Crystal record: Pb2Sn4ZnHgSe8 (C2/m)

Pb2Sn4ZnHgSe8 was modelled from PbSn2HgSe4 (P2/m) by replacing 50% of the Hg by Zn in an ordered pattern.

VASP relaxed the cell in r2SCAN, with PBE PAW potentials (Zn, Se, Sn_d, Hg, Pb_d), a 450 eV cutoff, Gaussian smearing of 0.1 eV. That geometry also served for the hybrid HSE06 (VASP). A copy was also relaxed with PBEsol (VASP) and the machine-learned potential PET-OMat-S.

Computing times, on virtual CPUs of a shared Intel Xeon server
Method | k-points | One run
r2SCAN (VASP) | 4×5×5 | 4.8 min on 16 CPUs
PBEsol (VASP) | 4×5×5 | 2.8 min on 8 CPUs
HSE06 (VASP) | 4×6×6 | 2.9 h on 16 CPUs
PET-OMat-S | n/a | under 1 s on 1 CPU
One run is the wall time to compute the 16-atom cell from scratch, at fixed geometry with those k-points, plus any analysis of its bands, orbitals and charges, which differs between methods. HSE06 (VASP) takes its exact exchange from every second k-point along each axis.

A machine-learned potential finds that this structure, once disturbed, distorts and gains at least 27 meV per atom. HSE06 tends to make a metal's bands too wide and its moments too large, so a GGA is often nearer to measurement. The density of states is a broadened average over interpolated bands, and can be 20% or more from the value at the Fermi level itself.

Property | Method and value
Formation energy (eV/atom) | r2SCAN gives −0.413, PBEsol gives −0.384, PET-OMat-S gives −0.386
Volume per atom (Å³) | r2SCAN gives 26.30, PBEsol gives 25.41, PET-OMat-S gives 27.00
Bulk modulus (GPa) | PET-OMat-S gives 48
Density of states within 0.4 eV of E_F (states/eV per atom) | r2SCAN gives 0.20, HSE06 gives 0.12, PBEsol gives 0.25

It has no band gap in r2SCAN. It has none in HSE06 either.

At 0 K, PET-OMat-S finds it unstable, with imaginary vibration at the zone centre (down to 85i cm⁻¹).

The crystal is monoclinic, C2/m (No. 12), with a = 14.533 Å, b = 8.438 Å, c = 8.365 Å, β = 124.9°. Its sites are Se 8j (0.0028, 0.237, 0.266), 4i (0.2405, 0, 0.734), 4i (0.2494, 0, 0.255); Sn 2b (0, 1/2, 0), 2a (0, 0, 0), 4f (1/4, 1/4, 1/2); Zn 2c (0, 0, 1/2); Hg 2d (0, 1/2, 1/2); Pb 4e (1/4, 1/4, 0).